Relaxed structures: Al2O3

The amount of Mo in Al2O3 was varied, by putting it in place of one Al atom in cells of 40 and 20 atoms. In each cell the atoms and the lattice relaxed.

Mo substituting for Al in Al2O3 (Pbcn), 12.5% Mo, spin-polarized, relaxed in HSE06:
20
Lattice="0.009 4.8721 0.0242 -0.0385 0.0249 5.0059 7.1163 0.0132 -0.055" pbc="T T T"
Al 2.842 3.664 0.114
Mo 0.807 1.215 0.193
O 5.967 1.941 0.526
O 4.657 4.353 0.484
O 3.531 2.21 1.207
O 7.03 4.565 1.265
O 2.46 4.385 1.942
O 1.101 1.955 2.163
Al 6.271 1.231 2.334
Al 4.32 3.664 2.331
Al 2.802 1.242 2.618
Al 0.784 3.688 2.691
O 4.63 0.538 2.941
O 5.972 2.94 3.024
O 7.019 0.209 3.646
O 3.549 2.699 3.719
O 2.568 0.516 4.373
O 1.122 3.147 4.501
Al 4.28 1.257 4.814
Al 6.274 3.695 4.811

Mo substituting for Al in Al2O3 (Pbcn), 12.5% Mo, spin-polarized, relaxed in PBEsol:
20
Lattice="0.0075 4.8919 0.021 -0.0342 0.0216 5.0211 7.1256 0.0111 -0.0489" pbc="T T T"
Al 2.837 3.676 0.119
Mo 0.809 1.221 0.192
O 5.977 1.946 0.531
O 4.66 4.368 0.488
O 3.54 2.216 1.213
O 7.04 4.589 1.271
O 2.464 4.395 1.949
O 1.097 1.96 2.163
Al 6.288 1.237 2.344
Al 4.331 3.676 2.34
Al 2.801 1.244 2.624
Al 0.789 3.702 2.695
O 4.64 0.539 2.959
O 5.986 2.955 3.034
O 7.038 0.207 3.667
O 3.551 2.706 3.732
O 2.567 0.513 4.387
O 1.117 3.151 4.516
Al 4.293 1.256 4.828
Al 6.288 3.702 4.83

Mo substituting for Al in Al2O3 (Pbcn), 12.5% Mo, spin-polarized, relaxed in r2SCAN:
20
Lattice="0.009 4.8812 0.0249 -0.0396 0.0257 5.0157 7.1325 0.0132 -0.0564" pbc="T T T"
Al 2.85 3.671 0.113
Mo 0.814 1.217 0.193
O 5.977 1.946 0.528
O 4.667 4.36 0.484
O 3.536 2.212 1.207
O 7.043 4.571 1.27
O 2.464 4.394 1.944
O 1.103 1.96 2.175
Al 6.286 1.235 2.338
Al 4.33 3.672 2.336
Al 2.808 1.245 2.62
Al 0.786 3.696 2.698
O 4.641 0.54 2.943
O 5.984 2.946 3.03
O 7.031 0.209 3.652
O 3.555 2.706 3.724
O 2.578 0.514 4.375
O 1.125 3.159 4.512
Al 4.289 1.26 4.822
Al 6.287 3.702 4.823
